Relaxed structures: Sn2GeSiO8

In Sn2GeSiO8, every Sn atom was replaced by Zr, Hf or Pb. Each began in the structure of Sn2GeSiO8, and the atoms and the lattice relaxed within its symmetry.

Zr2GeSiO8 (Cmm2), relaxed in PBEsol (VASP):
{"group": "Cmm2", "cell": {"a": 6.437, "b": 6.485, "c": 6.097}, "sites": [["Ge", "2b", 0, 0.5, 0.7352], ["O", "4d", 0.1814, 0, 0.2874], ["O", "4d", 0.1954, 0, 0.7239], ["O", "4e", 0, 0.2875, 0.5129], ["O", "4e", 0, 0.3156, 0.975], ["Si", "2a", 0, 0, 0.5099], ["Zr", "2a", 0, 0, 0.9957], ["Zr", "2b", 0, 0.5, 0.261]]}

Hf2GeSiO8 (Cmm2), relaxed in PBEsol (VASP):
{"group": "Cmm2", "cell": {"a": 6.418, "b": 6.461, "c": 6.038}, "sites": [["Ge", "2b", 0, 0.5, 0.7371], ["Hf", "2a", 0, 0, 0.9957], ["Hf", "2b", 0, 0.5, 0.2608], ["O", "4d", 0.1826, 0, 0.2838], ["O", "4d", 0.1956, 0, 0.7257], ["O", "4e", 0, 0.2877, 0.5111], ["O", "4e", 0, 0.3143, 0.9785], ["Si", "2a", 0, 0, 0.5082]]}

Pb2GeSiO8 (Cmm2), held on the lattice of Sn2GeSiO8, relaxed in PBEsol (VASP):
{"group": "Cmm2", "cell": {"a": 6.407, "b": 6.422, "c": 6.027}, "sites": [["Ge", "2b", 0, 0.5, 0.7335], ["O", "4d", 0.178, 0, 0.2892], ["O", "4d", 0.2008, 0, 0.7142], ["O", "4e", 0, 0.2841, 0.5247], ["O", "4e", 0, 0.3184, 0.972], ["Pb", "2a", 0, 0, 0.9926], ["Pb", "2b", 0, 0.5, 0.2619], ["Si", "2a", 0, 0, 0.5119]]}
